Monoclinic Bi4S4BrCl3 from first principles

This crystal was derived from BiSBr (Pnma) by replacing 75% of the Br by Cl in an ordered pattern.

How was it computed?
PBE+D3(BJ): plane-wave DFT (VASP), gave the structure
HSE06: hybrid DFT (VASP), at the PBE+D3(BJ) geometry
PET-MAD-S 1.6+D3(BJ): machine-learned potential, relaxed for itself

Computing times, on virtual CPUs of a shared server
Method | k-points | One run
PBE+D3(BJ) (VASP) | 3×6×3 | 5.2 min on 1 CPU
LAK (VASP) | 3×6×3 | 6.5 min on 1 CPU
HSE06 (VASP) | 2×3×2 | 8.8 min on 2 CPUs
PET-MAD-S 1.6+D3(BJ) | n/a | under 1 s on 1 CPU
One run is the wall time to compute the 12-atom cell from scratch, at fixed geometry with those k-points, plus any analysis of its bands, orbitals and charges, which differs between methods.

The HSE06 k-mesh misses a band edge, which was reached by a step of 0.34 eV along the PBE+D3(BJ) bands. Spin-orbit coupling is left out of the properties listed below, though the crystal holds Bi. The formation energy's elemental references include the Br2 molecule and the S8 molecule.

Where are the atoms?
The crystal is monoclinic (Pm). Its primitive cell in extended XYZ format, in Å:
12
Lattice="7.9268 0 0.03 0 4.0046 0 0.0354 0 9.7091" pbc="T T T"
S 6.535 3.003 0.52
S 5.376 1.001 5.421
S 2.614 3.003 4.382
S 1.402 1.001 9.194
Cl 7.824 1.001 3.087
Cl 4.09 3.003 7.94
Cl 0.136 3.003 6.646
Br 3.86 1.001 1.7
Bi 6.831 1.001 8.41
Bi 1.109 3.003 1.316
Bi 2.864 1.001 6.215
Bi 5.131 3.003 3.605

What does the calculation predict?
Property | Method and value
Band gap (eV) | PBE+D3(BJ) gives 1.82, HSE06 gives 2.54
Formation energy (eV/atom) | PBE+D3(BJ) gives −0.772, PET-MAD-S 1.6+D3(BJ) gives −0.860
Volume per atom (Å³) | PBE+D3(BJ) gives 25.68, PET-MAD-S 1.6+D3(BJ) gives 26.21
Bulk modulus (GPa) | PET-MAD-S 1.6+D3(BJ) gives 25

In PBE+D3(BJ) the gap is indirect; the valence edge is mainly S p; the conduction edge is mainly Bi p.

What is known of its stability?
At 0 K, PET-MAD-S 1.6+D3(BJ) finds no imaginary vibration in a supercell of 24 atoms.